Relaxed structures: VGeSb

The outermost plane of V on both faces of a (100) film of VGeSb was replaced by Ti, Nb or Ta. The film has 12 atoms in its cell. They relaxed, at the in-plane lattice that an earlier step gave it.

A (100) film of VGeSb, about 7 Å thick (on the ordered crystal's own axes), spin-polarized, relaxed in PBEsol:
12
Lattice="3.6068 0 0 0 7.8041 0 0 0 18.4102" pbc="T T F"
Ge 1.803 0.008 6.426
Sb 0 3.04 6.469
V 0 5.949 6.66
Ge 0 0.061 8.266
V 1.803 1.948 8.282
Sb 1.803 4.79 8.26
V 0 5.856 10.128
Ge 1.803 7.743 10.144
Sb 0 3.014 10.15
V 1.803 1.855 11.75
Sb 1.803 4.764 11.941
Ge 0 7.796 11.984

A (100) film of VGeSb, about 7 Å thick (on the ordered crystal's own axes), with Ti for the outermost V, relaxed in PBEsol:
12
Lattice="3.6068 0 0 0 7.8041 0 0 0 18.5586" pbc="T T F"
Ge 1.803 0.086 6.488
Sb 0 2.997 6.544
Ti 0 5.953 6.608
Ge 0 0.04 8.345
Sb 1.803 4.778 8.321
V 1.803 1.95 8.374
Sb 0 3.026 10.238
V 0 5.854 10.184
Ge 1.803 7.764 10.213
Ti 1.803 1.851 11.951
Sb 1.803 4.807 12.015
Ge 0 7.718 12.071

A (100) film of VGeSb, about 7 Å thick (on the ordered crystal's own axes), with Nb for the outermost V, spin-polarized, relaxed in PBEsol:
12
Lattice="3.6068 0 0 0 7.8041 0 0 0 18.5586" pbc="T T F"
Ge 1.803 0.102 6.482
Sb 0 2.997 6.546
Nb 0 5.955 6.609
Sb 1.803 4.752 8.324
Ge 0 0.059 8.362
V 1.803 1.944 8.412
V 0 5.86 10.147
Sb 0 3.052 10.235
Ge 1.803 7.745 10.197
Nb 1.803 1.849 11.95
Sb 1.803 4.807 12.013
Ge 0 7.702 12.077

A (100) film of VGeSb, about 7 Å thick (on the ordered crystal's own axes), with Ta for the outermost V, relaxed in PBEsol:
12
Lattice="3.6068 0 0 0 7.8041 0 0 0 18.5586" pbc="T T F"
Ge 1.803 0.091 6.445
Sb 0 3.025 6.524
Ta 0 5.964 6.636
Sb 1.803 4.747 8.338
Ge 0 0.066 8.368
V 1.803 1.945 8.383
Sb 0 3.057 10.221
V 0 5.86 10.176
Ge 1.803 7.738 10.191
Ta 1.803 1.84 11.923
Sb 1.803 4.779 12.035
Ge 0 7.713 12.113
